Crystal record: Cu2AlSi2 (P-3m1)

Cu2AlSi2 was built from Co2AlSi2 (P-3m1) by replacing Co by Ni, then replacing Ni by Cu.

Structure relaxed by r2SCAN in our DFT code. Relaxed separately: PBEsol (our DFT code), the machine-learned potential MACE-MPA-0 and optB86b-vdW (VASP).

Computing times, on virtual CPUs of a shared AMD EPYC server
Method | k-points | One run
r2SCAN (our DFT code) | 12×12×9 | 38 s on 1 CPU
PBEsol (our DFT code) | 12×12×9 | 23 s on 1 CPU
optB86b-vdW (VASP) | 12×12×9 | not given
r2SCAN+rVV10 (our DFT code) | 12×12×9 | 21 s on 1 CPU
OFR2 (VASP) | 12×12×9 | not given
HSE06 (our DFT code) | 10×10×7 | 34 s on 4 CPUs
HISS (our DFT code) | 10×10×7 | 39 s on 4 CPUs
MACE-MPA-0 | n/a | under 1 s on 1 CPU
One run is the wall time to compute the 5-atom cell from scratch, at fixed geometry with those k-points, plus any analysis of its bands, orbitals and charges, which differs between methods.

A machine-learned potential finds that this structure, once disturbed, distorts and gains at least 81 meV per atom. The density of states is a broadened average over interpolated bands, and can be 20% or more from the value at the Fermi level itself.

{"space_group": "P-3m1 (No. 164)", "abc_angstrom": [3.966, 3.966, 5.349], "angles": [90, 90, 120], "sites": [["Al", "1a", 0, 0, 0], ["Si", "2d", 0.6667, 0.3333, 0.3207], ["Cu", "2d", 0.3333, 0.6667, 0.2249]]}

Formation energy (eV/atom): r2SCAN gives 0.143, PBEsol gives 0.063, MACE-MPA-0 gives 0.095, optB86b-vdW gives 0.120
Volume per atom (Å³): r2SCAN gives 14.57, PBEsol gives 14.47, MACE-MPA-0 gives 14.93, optB86b-vdW gives 14.89
Density of states at E_F (states/eV per atom): r2SCAN gives 0.33, PBEsol gives 0.34, optB86b-vdW gives 0.35
Highest phonon at Γ (cm⁻¹): r2SCAN gives 311, PBEsol gives 306, MACE-MPA-0 gives 267

It has no band gap in r2SCAN. It has none in HSE06 or HISS either.

At 0 K, r2SCAN finds it unstable, with imaginary vibration at the zone centre (down to 65i cm⁻¹). In r2SCAN it is unstable against its elements.